Relaxed structures: In4NP3

The amount of Pb in In4NP3 was varied, by putting it in place of one In atom (site 6 of 8) in cells of 48 and 16 atoms. In each cell the atoms and the lattice relaxed.

In4NP3 (R3m), relaxed in HSE06:
{"group": "R3m", "cell": {"a": 4.021, "c": 78.846}, "sites": [["In", "3a", 0, 0, 0.0012], ["In", "3a", 0, 0, 0.1236], ["In", "3a", 0, 0, 0.2463], ["In", "3a", 0, 0, 0.3786], ["In", "3a", 0, 0, 0.5009], ["In", "3a", 0, 0, 0.6237], ["In", "3a", 0, 0, 0.7559], ["In", "3a", 0, 0, 0.8688], ["N", "3a", 0, 0, 0.0961], ["N", "3a", 0, 0, 0.8414], ["P", "3a", 0, 0, 0.2141], ["P", "3a", 0, 0, 0.3464], ["P", "3a", 0, 0, 0.4688], ["P", "3a", 0, 0, 0.5915], ["P", "3a", 0, 0, 0.7236], ["P", "3a", 0, 0, 0.969]]}

Pb substituting for In (site 6 of 8) in In4NP3 (R3m), 4.17% Pb, relaxed in r2SCAN:
48
Lattice="-0.0004 -6.9802 0.0003 -6.0445 3.4898 -0.0005 2.0131 -1.1623 -26.4648" pbc="T T T"
P -0.002 -4.652 -23.992
P -2.017 -1.162 -23.993
P -4.031 2.327 -23.992
In -4.031 -2.326 -23.049
In -0.002 -2.326 -23.049
In -2.016 1.164 -23.049
P -4.031 -2.326 -20.507
P -0.002 -2.326 -20.507
P -2.016 1.164 -20.507
In -2.016 -3.49 -19.564
In -4.031 0 -19.565
In -0.001 0.001 -19.564
P -2.016 -3.49 -17.023
P -4.031 0 -17.025
P -0.001 0.001 -17.023
In -0.001 -4.653 -16.075
In -2.016 -1.163 -16.075
In -4.031 2.327 -16.075
N 0.002 -4.652 -13.893
N -2.018 -1.162 -13.894
N -4.03 2.324 -13.894
In -4.03 -2.323 -13.413
In 0.003 -2.328 -13.412
In -2.019 1.162 -13.413
P -1.968 -5.789 -10.805
P -4.03 -2.382 -10.805
P -0.049 -2.299 -10.805
Pb -4.03 0 -9.821
In -2.016 -3.49 -9.746
In 0 0 -9.746
N -2.016 -3.49 -7.598
N -4.03 0 -7.609
N -0.001 0 -7.598
In -0.036 -4.674 -7.046
In -4.031 -4.612 -7.047
In -1.98 -1.184 -7.047
P 0.003 -4.651 -4.493
P -2.019 -1.161 -4.494
P -4.03 2.323 -4.494
In -2.012 -5.815 -3.555
In -4.03 -2.33 -3.555
In -0.004 -2.325 -3.555
P -4.03 -2.327 -1.012
P -0.001 -2.326 -1.012
P -2.015 1.164 -1.012
In -2.015 -3.49 -0.069
In -4.03 0 -0.071
In 0 0 -0.069

Pb substituting for In (site 6 of 8) in In4NP3 (R3m), 4.17% Pb, relaxed in PBEsol:
48
Lattice="-0.0005 -6.9463 0.0004 -6.0149 3.4727 -0.0007 2.0025 -1.1562 -26.3639" pbc="T T T"
P -0.003 -4.629 -23.902
P -2.008 -1.156 -23.904
P -4.012 2.316 -23.902
In -4.012 -2.314 -22.96
In -0.003 -2.314 -22.96
In -2.007 1.159 -22.96
P -4.012 -2.315 -20.431
P -0.002 -2.314 -20.431
P -2.006 1.159 -20.431
In -2.007 -3.473 -19.488
In -4.012 0.001 -19.489
In -0.001 0.001 -19.488
P -2.007 -3.473 -16.96
P -4.011 0 -16.962
P -0.001 0.001 -16.96
In -0.001 -4.63 -16.012
In -2.007 -1.157 -16.012
In -4.011 2.315 -16.013
N 0.001 -4.629 -13.835
N -2.008 -1.156 -13.836
N -4.011 2.313 -13.836
In -4.011 -2.312 -13.365
In 0.002 -2.317 -13.364
In -2.009 1.156 -13.365
P -1.953 -5.757 -10.769
P -4.011 -2.377 -10.769
P -0.055 -2.284 -10.769
Pb -4.011 0 -9.79
In -2.006 -3.473 -9.705
In -0.001 0.001 -9.705
N -2.006 -3.473 -7.561
N -4.011 0 -7.577
N -0.001 0.001 -7.561
In -4.011 -4.595 -7.023
In -0.032 -4.648 -7.022
In -1.975 -1.175 -7.023
P 0.003 -4.628 -4.477
P -2.01 -1.155 -4.478
P -4.011 2.311 -4.478
In -2.002 -5.786 -3.541
In -4.011 -2.32 -3.541
In -0.005 -2.313 -3.541
P -2.005 -5.788 -1.009
P -4.011 -2.316 -1.01
P -0.001 -2.315 -1.009
In -2.006 -3.473 -0.067
In -4.01 0 -0.07
In 0 0 -0.067

Pb substituting for In (site 6 of 8) in In4NP3 (R3m), 4.17% Pb, relaxed in HSE06:
48
Lattice="0 -6.9687 -0.0001 -6.0351 3.4844 0.0001 2.0121 -1.1617 -26.4379" pbc="T T T"
P 0 -4.646 -23.967
P -2.011 -1.162 -23.968
P -4.023 2.323 -23.967
In -4.023 -2.323 -23.025
In 0 -2.323 -23.025
In -2.011 1.161 -23.025
P -4.023 -2.323 -20.486
P 0 -2.323 -20.486
P -2.011 1.161 -20.486
In -2.011 -3.485 -19.543
In -4.023 0 -19.544
In 0 0 -19.543
P -2.011 -3.484 -17.004
P -4.023 0 -17.005
P 0 0 -17.004
In 0.001 -4.646 -16.055
In -2.012 -1.161 -16.055
In -4.023 2.322 -16.055
N 0.003 -4.645 -13.88
N -2.014 -1.16 -13.88
N -4.023 2.32 -13.88
In -4.023 -2.319 -13.396
In 0.004 -2.325 -13.396
In -2.015 1.159 -13.396
P -1.971 -5.784 -10.789
P -4.023 -2.37 -10.789
P -0.041 -2.299 -10.789
Pb -4.023 0 -9.81
In -2.012 -3.484 -9.736
In 0 0 -9.736
N -2.012 -3.484 -7.597
N -4.023 0 -7.618
N 0 0 -7.597
In -0.036 -4.667 -7.04
In -4.023 -4.604 -7.04
In -1.975 -1.182 -7.04
P 0.004 -4.644 -4.491
P -2.015 -1.159 -4.491
P -4.023 2.319 -4.491
In -2.008 -5.805 -3.552
In -4.023 -2.327 -3.552
In -0.003 -2.321 -3.552
P -4.023 -2.323 -1.011
P 0 -2.323 -1.011
P -2.011 1.162 -1.011
In -2.012 -3.484 -0.068
In -4.023 0 -0.07
In 0 0 -0.068

Pb substituting for In (site 6 of 8) in In4NP3 (R3m), 12.5% Pb, relaxed in r2SCAN (doubtful: the k-mesh, or the interpolation on it, may be too coarse):
16
Lattice="-4.0438 0 0 2.0219 -3.502 0 2.0219 1.1673 26.7495" pbc="T T T"
P 0 0 2.517
In -2.022 -1.167 3.452
P -2.022 -1.167 5.995
In 0 -2.335 6.93
P 0 -2.335 9.473
In 0 0 10.417
N 0 0 12.609
In -2.022 -1.167 13.042
P 2.022 -1.167 15.696
Pb 0 -2.335 16.933
N 0 -2.335 19.183
In 0 0 19.752
P 0 0 22.307
In 2.022 -1.167 23.243
P 2.022 -1.167 25.788
In 0 -2.335 26.723

Pb substituting for In (site 6 of 8) in In4NP3 (R3m), 12.5% Pb, relaxed in PBEsol (doubtful: the k-mesh, or the interpolation on it, may be too coarse):
16
Lattice="-4.0238 0 0 2.0119 -3.4847 0 2.0119 1.1616 26.6322" pbc="T T T"
P 0 0 2.504
In -2.012 -1.162 3.438
P -2.012 -1.162 5.968
In 0 -2.323 6.902
P 0 -2.323 9.433
In 0 0 10.377
N 0 0 12.565
In -2.012 -1.162 12.981
P 2.012 -1.162 15.625
Pb 0 -2.323 16.86
N 0 -2.323 19.101
In 0 0 19.658
P 0 0 22.204
In 2.012 -1.162 23.139
P 2.012 -1.162 25.671
In 0 -2.323 26.606

Pb substituting for In (site 6 of 8) in In4NP3 (R3m), 12.5% Pb, relaxed in HSE06 (doubtful: the k-mesh, or the interpolation on it, may be too coarse):
16
Lattice="-4.0375 0 0 2.0187 -3.4966 0 2.0187 1.1655 26.7106" pbc="T T T"
P 0 0 2.514
In -2.019 -1.166 3.448
P -2.019 -1.166 5.989
In 0 -2.331 6.922
P 0 -2.331 9.463
In 0 0 10.405
N 0 0 12.588
In -2.019 -1.166 13.046
P 2.019 -1.166 15.688
Pb 0 -2.331 16.894
N 0 -2.331 19.131
In 0 0 19.72
P 0 0 22.271
In 2.019 -1.166 23.206
P 2.019 -1.166 25.749
In 0 -2.331 26.683
